Crystal record: ScPdCu (I4mm)

This crystal was built from HfPdCu (I4mm) by replacing Hf by Sc.

Method
r2SCAN: meta-GGA DFT, gave the structure
PBEsol: plane-wave DFT, relaxed for itself

Computing times, on virtual CPUs of a shared AMD EPYC server
Method | k-points | One run
r2SCAN | 11×11×11 | 37 s on 1 CPU
PBEsol | 11×11×11 | 26 s on 1 CPU
r2SCAN+SOC | 11×11×11 | 65 s on 1 CPU
HSE06 | 9×9×9 | 32 s on 4 CPUs
HISS+SOC | 9×9×9 | 98 s on 12 CPUs
One run is the wall time to compute the 3-atom cell from scratch, at fixed geometry with those k-points, plus any analysis of its bands, orbitals and charges, which differs between methods.

The plasma energy is the unscreened one, from the bands' slopes on the Fermi surface, which was sampled on a fine grid of its own, and not on the k-mesh. It is not the plasmon's energy, which is shifted by transitions between bands. Among metals that have been measured, Drude fits to optical data mostly come within 10% of such values for simple and noble metals. They are up to about 40% lower for transition metals and their compounds, and lower still for strongly correlated ones. The mean over directions is a root mean square. The product ρλ of resistivity and mean free path follows from the Fermi surface alone, which was sampled on a fine grid of its own, and not on the k-mesh. It assumes one mean free path λ for all electrons, and gives neither ρ nor λ by itself. The smaller it is, the less resistivity a thin film's or wire's surfaces add. As a guide to real films it is rough: among metals that have been measured, fits to resistivity against thickness match it for some, and are larger for most, at times tenfold. The mean over directions is a harmonic one.

Structure
The crystal is tetragonal (I4mm). Its primitive cell in extended XYZ format, in Å:
3
Lattice="0 -3.3475 0 -3.3475 0 0 1.6737 -1.6737 -4.2384" pbc="T T T"
Cu 0 -3.347 -2.797
Pd -1.674 -1.674 -1.426
Sc 0 -3.347 -0.006

Properties
Property | Method and value
Formation energy (eV/atom) | r2SCAN gives −0.583, PBEsol gives −0.565
Volume per atom (Å³) | r2SCAN gives 15.83, PBEsol gives 15.47
Drude plasma energy (mean over directions), in eV | r2SCAN gives 4.65, PBEsol gives 4.59
Resistivity times mean free path, ρλ (mean over directions), in 10⁻¹⁶ Ω m² | r2SCAN gives 11.4, PBEsol gives 11.1

It has no band gap in r2SCAN. It has none in HSE06 or HISS+SOC either.

Stability
At 0 K, PBEsol finds an imaginary vibration in a supercell of 192 atoms, which may only come from too few k-points.